Relaxed structures: Sc2Hf3NbN6

One point defect at a time was put into Sc2Hf3NbN6: N vacancy (site 1 of 2); Sc-on-Hf antisite (site 2 of 2). The perfect cell has 36 atoms. Its lattice was held, and the atoms relaxed.

A neutral N vacancy (site 1 of 2) in Sc2Hf3NbN6 (C2/m), 36-atom cell, relaxed in r2SCAN:
35
Lattice="-0.9131 -4.7781 -5.1684 -0.9131 4.7781 -5.1684 7.3528 0 -5.1742" pbc="T T T"
Hf 4.559 0 -12.878
N 2.799 0 -11.666
N 5.495 -1.637 -11.648
N 5.495 1.637 -11.648
Sc 6.401 -3.142 -10.372
Sc 6.401 3.142 -10.372
Sc 3.677 -1.599 -10.33
Nb 0.952 0 -10.331
Sc 3.677 1.599 -10.33
N 4.611 -3.157 -9.03
N 1.87 -1.631 -9.033
N 4.581 0 -9.007
N 1.87 1.631 -9.033
N 4.611 3.157 -9.03
Hf 2.76 -3.172 -7.759
Hf 5.526 -1.609 -7.764
Hf 2.723 0 -7.756
Hf 5.526 1.609 -7.764
Hf 2.76 3.172 -7.759
Hf 0.025 -1.592 -7.723
Hf 0.025 1.592 -7.723
N 0.91 -3.15 -6.49
N 3.674 -1.602 -6.479
N 1.006 0 -6.469
N 6.464 0 -6.525
N 3.674 1.602 -6.479
N 0.91 3.15 -6.49
Nb -0.895 0 -5.288
Sc 1.832 -1.601 -5.159
Nb 4.666 0 -5.17
Sc 1.832 1.601 -5.159
N 0.016 -1.589 -3.869
N 0.016 1.589 -3.869
N 2.738 0 -3.821
Hf 0.904 0 -2.551

A neutral N vacancy (site 1 of 2) in Sc2Hf3NbN6 (C2/m), 36-atom cell, relaxed in PBEsol:
35
Lattice="-0.9075 -4.746 -5.1341 -0.9075 4.746 -5.1341 7.3032 0 -5.139" pbc="T T T"
Hf 4.508 0 -12.78
N 5.471 -1.604 -11.556
N 2.775 0 -11.577
N 5.471 1.604 -11.556
Sc 6.353 -3.114 -10.3
Sc 3.656 -1.593 -10.259
Nb 0.985 0 -10.325
Sc 3.656 1.593 -10.259
Sc 6.353 3.114 -10.3
N 4.581 -3.152 -8.981
N 1.839 -1.593 -8.991
N 4.555 0 -8.954
N 1.839 1.593 -8.991
N 4.581 3.152 -8.981
Hf 2.743 -3.144 -7.711
Hf 0.027 -1.612 -7.67
Hf 5.487 -1.596 -7.709
Hf 2.723 0 -7.697
Hf 0.027 1.612 -7.67
Hf 5.487 1.596 -7.709
Hf 2.743 3.144 -7.711
N 6.417 0 -6.455
N 0.906 -3.142 -6.425
N 3.647 -1.591 -6.425
N 0.965 0 -6.435
N 3.647 1.591 -6.425
N 0.906 3.142 -6.425
Nb -0.886 0 -5.184
Nb 4.61 0 -5.155
Sc 1.821 -1.584 -5.13
Sc 1.821 1.584 -5.13
N 0.016 -1.594 -3.851
N 0.016 1.594 -3.851
N 2.726 0 -3.817
Hf 0.895 0 -2.549

A neutral Sc-on-Hf antisite (site 2 of 2) in Sc2Hf3NbN6 (C2/m), 36-atom cell, relaxed in r2SCAN:
36
Lattice="-0.9131 -4.7781 -5.1684 -0.9131 4.7781 -5.1684 7.3528 0 -5.1742" pbc="T T T"
Hf 4.628 -0.005 -12.922
N 5.502 -1.618 -11.65
N 2.794 -0.001 -11.678
N 5.508 1.628 -11.652
Nb 6.425 -0.006 -10.374
Sc 3.684 -1.589 -10.341
Nb 0.944 -0.006 -10.307
Sc 3.684 1.583 -10.341
N 4.616 -3.162 -9.037
N 1.867 -1.618 -9.031
N -0.938 0.008 -9.015
N 4.575 -0.001 -9.003
N 1.861 1.628 -9.03
N 4.613 3.164 -9.037
Hf 2.755 -3.168 -7.761
Sc 0.008 -1.603 -7.754
Hf 5.519 -1.599 -7.757
Hf 2.74 -0.005 -7.759
Hf 0.008 1.57 -7.754
Hf 5.527 1.61 -7.752
Hf 2.763 3.179 -7.756
N 0.923 -3.188 -6.47
N 3.669 -1.614 -6.476
N 0.954 0.008 -6.492
N 6.469 0 -6.515
N 3.666 1.616 -6.476
N 0.913 3.166 -6.48
Sc -0.914 -3.171 -5.183
Sc 1.83 -1.592 -5.18
Nb 4.598 0.003 -5.172
Sc 1.843 1.607 -5.156
Sc -0.901 3.186 -5.158
N 0.016 -1.612 -3.859
N 0.006 1.59 -3.869
N 2.726 0 -3.83
Hf 0.921 0.01 -2.585

A neutral Sc-on-Hf antisite (site 2 of 2) in Sc2Hf3NbN6 (C2/m), 36-atom cell, relaxed in PBEsol:
36
Lattice="-0.9075 -4.746 -5.1341 -0.9075 4.746 -5.1341 7.3032 0 -5.139" pbc="T T T"
Hf 4.591 -0.004 -12.84
N 5.472 -1.597 -11.563
N 2.766 -0.001 -11.588
N 5.476 1.604 -11.559
Sc 3.659 -1.579 -10.271
Nb 0.932 -0.007 -10.25
Nb 6.386 -0.007 -10.293
Sc 3.659 1.575 -10.271
N 4.58 -3.148 -8.988
N 1.845 -1.597 -8.98
N -0.92 0.005 -8.963
N 4.551 -0.001 -8.955
N 1.842 1.604 -8.984
N 4.577 3.15 -8.988
Hf 2.735 -3.145 -7.707
Sc 0.007 -1.595 -7.702
Hf 5.481 -1.592 -7.707
Hf 2.726 -0.004 -7.703
Hf 0.007 1.571 -7.702
Hf 5.49 1.601 -7.702
Hf 2.744 3.154 -7.702
N 6.413 -0.001 -6.456
N 0.917 -3.166 -6.419
N 3.648 -1.596 -6.421
N 0.934 0.005 -6.441
N 3.645 1.598 -6.42
N 0.911 3.151 -6.423
Sc -0.906 -3.151 -5.148
Sc 1.818 -1.581 -5.145
Nb 4.566 0.003 -5.137
Sc 1.828 1.595 -5.121
Sc -0.896 3.165 -5.125
N 0.005 1.58 -3.851
N 0.011 -1.595 -3.847
N 2.719 -0.001 -3.819
Hf 0.915 0.009 -2.568
